Trigonal RbSn2N3O12 from first principles

RbSn2N3O12 was modelled from RbSn2P3O12 (R-3) by replacing P by N.

VASP relaxed the cell in r2SCAN, with PBE PAW potentials (N, O, Rb_sv, Sn_d), a 520 eV cutoff, Gaussian smearing of 0.02 eV. A copy was also relaxed with PBEsol (VASP) and the machine-learned potential MACE-MPA-0.

Computing times, on virtual CPUs of a shared server
Method | k-points | One run
r2SCAN (VASP) | 3×3×3 | 5.7 min on 4 CPUs
PBEsol (VASP) | 3×3×3 | 5.1 min on 4 CPUs
MS2 (VASP) | 3×3×3 | 4.6 min on 6 CPUs
MACE-MPA-0 | n/a | 1.1 s on 1 CPU
One run is the wall time to compute the 36-atom cell from scratch, at fixed geometry with those k-points, plus any analysis of its bands, orbitals and charges, which differs between methods.

In r2SCAN, the valence edge lies off the points of symmetry and was only roughly located, which at times puts the hole mass 10% or more off.

Property | r2SCAN | PBEsol | MACE-MPA-0
Band gap (eV) | 3.26 | 2.58 | n/a
Formation energy (eV/atom) | −0.572 | −0.634 | −0.635
Volume per atom (Å³) | 11.09 | 11.10 | 11.91
Bulk modulus (GPa) | n/a | n/a | 80
Harmonic-mean electron mass (m_e) | 0.718 | 1.224 | n/a
Harmonic-mean hole mass (m_e) | 2.78 | 2.81 | n/a

In r2SCAN the gap is indirect; the valence edge is mainly O p; the conduction edge is mainly Sn s and O p.

At 0 K, MACE-MPA-0 finds no imaginary vibration at the zone centre.

Trigonal, R-3 (No. 148, hexagonal axes), with a = 7.745 Å, c = 23.064 Å
O 18f (0.2401, 0.1456, 0.1069), 18f (0.2523, 0.0406, 0.3047), 18f (0.2603, 0.4304, 0.0739), 18f (0.1124, 0.2551, 0.2152)
N 18f (0.3044, 0.0031, 0.2505)
Rb 3b (0, 0, 1/2), 3a (0, 0, 0)
Sn 6c (0, 0, 0.3464), 6c (0, 0, 0.1641)